Relaxed structures: BaSb3

Biaxial strain was applied to BaSb3 in the (001) plane. Positive strain is tensile. The atoms and the rest of the lattice relaxed, so that the only stress is the imposed one.

BaSb3 (P21/c), relaxed in HSE06 (VASP):
{"group": "P2_1/c", "cell": {"a": 7.109, "b": 8.252, "c": 10.351, "beta": 103.98}, "sites": [["Ba", "4e", 0.1678, 0.0784, 0.2777], ["Sb", "4e", 0.1502, 0.7452, 0.0288], ["Sb", "4e", 0.3297, 0.5015, 0.209], ["Sb", "4e", 0.4906, 0.6639, 0.4551]]}

BaSb3 (P21/c), -1.2% biaxial strain in the (001) plane, relaxed in HSE06 (VASP):
{"group": "P2_1/c", "cell": {"a": 7.033, "b": 8.146, "c": 10.467, "beta": 104.17}, "sites": [["Ba", "4e", 0.1678, 0.0774, 0.2772], ["Sb", "4e", 0.148, 0.7441, 0.0296], ["Sb", "4e", 0.33, 0.5006, 0.2115], ["Sb", "4e", 0.4914, 0.6659, 0.4554]]}

BaSb3 (P21/c), -1.2% biaxial strain in the (001) plane, relaxed in PBEsol (VASP):
{"group": "P2_1/c", "cell": {"a": 6.906, "b": 7.987, "c": 10.267, "beta": 104.15}, "sites": [["Ba", "4e", 0.1625, 0.0729, 0.2729], ["Sb", "4e", 0.1387, 0.7394, 0.0243], ["Sb", "4e", 0.3338, 0.0081, 0.7111], ["Sb", "4e", 0.4994, 0.6741, 0.4579]]}

BaSb3 (P21/c), -1.2% biaxial strain in the (001) plane, relaxed in r2SCAN (VASP):
{"group": "P2_1/c", "cell": {"a": 7.065, "b": 8.212, "c": 10.493, "beta": 104.0}, "sites": [["Ba", "4e", 0.1741, 0.077, 0.2802], ["Sb", "4e", 0.1436, 0.7478, 0.0304], ["Sb", "4e", 0.3231, 0.5021, 0.21], ["Sb", "4e", 0.4875, 0.6658, 0.4545]]}

BaSb3 (P21/c), -2.4% biaxial strain in the (001) plane, relaxed in HSE06 (VASP):
{"group": "P2_1/c", "cell": {"a": 6.943, "b": 8.047, "c": 10.588, "beta": 104.45}, "sites": [["Ba", "4e", 0.1691, 0.0758, 0.2779], ["Sb", "4e", 0.1453, 0.7442, 0.0306], ["Sb", "4e", 0.3289, 0.5001, 0.2132], ["Sb", "4e", 0.4922, 0.6674, 0.4552]]}

BaSb3 (P21/c), -2.4% biaxial strain in the (001) plane, relaxed in PBEsol (VASP):
{"group": "P2_1/c", "cell": {"a": 6.819, "b": 7.89, "c": 10.421, "beta": 105.0}, "sites": [["Ba", "4e", 0.1644, 0.0717, 0.2771], ["Sb", "4e", 0.136, 0.744, 0.0263], ["Sb", "4e", 0.3319, 0.0078, 0.7118], ["Sb", "4e", 0.4998, 0.6749, 0.4569]]}

BaSb3 (P21/c), -2.4% biaxial strain in the (001) plane, relaxed in r2SCAN (VASP):
{"group": "P2_1/c", "cell": {"a": 6.974, "b": 8.113, "c": 10.627, "beta": 104.32}, "sites": [["Ba", "4e", 0.1769, 0.0756, 0.2818], ["Sb", "4e", 0.1402, 0.7489, 0.0318], ["Sb", "4e", 0.3208, 0.502, 0.212], ["Sb", "4e", 0.4872, 0.6674, 0.4544]]}

BaSb3 (P21/c), -3.6% biaxial strain in the (001) plane, relaxed in HSE06 (VASP):
{"group": "P2_1/c", "cell": {"a": 6.863, "b": 7.948, "c": 10.721, "beta": 104.96}, "sites": [["Ba", "4e", 0.1759, 0.0739, 0.2836], ["Sb", "4e", 0.1388, 0.7499, 0.0329], ["Sb", "4e", 0.3232, 0.5013, 0.2141], ["Sb", "4e", 0.4888, 0.6688, 0.4549]]}

BaSb3 (P21/c), -3.6% biaxial strain in the (001) plane, relaxed in PBEsol (VASP):
{"group": "P2_1/c", "cell": {"a": 6.74, "b": 7.793, "c": 10.547, "beta": 105.3}, "sites": [["Ba", "4e", 0.1612, 0.0703, 0.2744], ["Sb", "4e", 0.1362, 0.7406, 0.0262], ["Sb", "4e", 0.3349, 0.0098, 0.7139], ["Sb", "4e", 0.4968, 0.1764, 0.0433]]}

BaSb3 (P21/c), -3.6% biaxial strain in the (001) plane, relaxed in r2SCAN (VASP):
{"group": "P2_1/c", "cell": {"a": 6.894, "b": 8.013, "c": 10.8, "beta": 104.95}, "sites": [["Ba", "4e", 0.1893, 0.0724, 0.2894], ["Sb", "4e", 0.1298, 0.7427, 0.5354], ["Sb", "4e", 0.3097, 0.5042, 0.2129], ["Sb", "4e", 0.4786, 0.6685, 0.4536]]}

BaSb3 (P21/c), -3.6% biaxial strain in the (001) plane, other dimensions held, relaxed in HSE06 (VASP):
{"group": "P2_1/c", "cell": {"a": 6.862, "b": 7.948, "c": 10.333, "beta": 103.47}, "sites": [["Ba", "4e", 0.1645, 0.0765, 0.2756], ["Sb", "4e", 0.1443, 0.7431, 0.0282], ["Sb", "4e", 0.3332, 0.003, 0.7119], ["Sb", "4e", 0.4984, 0.6698, 0.4557]]}

BaSb3 (P21/c), -3.6% biaxial strain in the (001) plane, other dimensions held, relaxed in PBEsol (VASP):
{"group": "P2_1/c", "cell": {"a": 6.739, "b": 7.793, "c": 10.106, "beta": 103.3}, "sites": [["Ba", "4e", 0.2074, 0.0614, 0.3036], ["Sb", "4e", 0.1021, 0.7216, 0.5278], ["Sb", "4e", 0.289, 0.0008, 0.7014], ["Sb", "4e", 0.4788, 0.6744, 0.4514]]}

BaSb3 (P21/c), -3.6% biaxial strain in the (001) plane, other dimensions held, relaxed in r2SCAN (VASP):
{"group": "P2_1/c", "cell": {"a": 6.894, "b": 8.013, "c": 10.342, "beta": 103.42}, "sites": [["Ba", "4e", 0.1715, 0.0758, 0.2794], ["Sb", "4e", 0.1398, 0.7477, 0.0287], ["Sb", "4e", 0.3258, 0.0016, 0.7101], ["Sb", "4e", 0.4945, 0.6699, 0.4547]]}
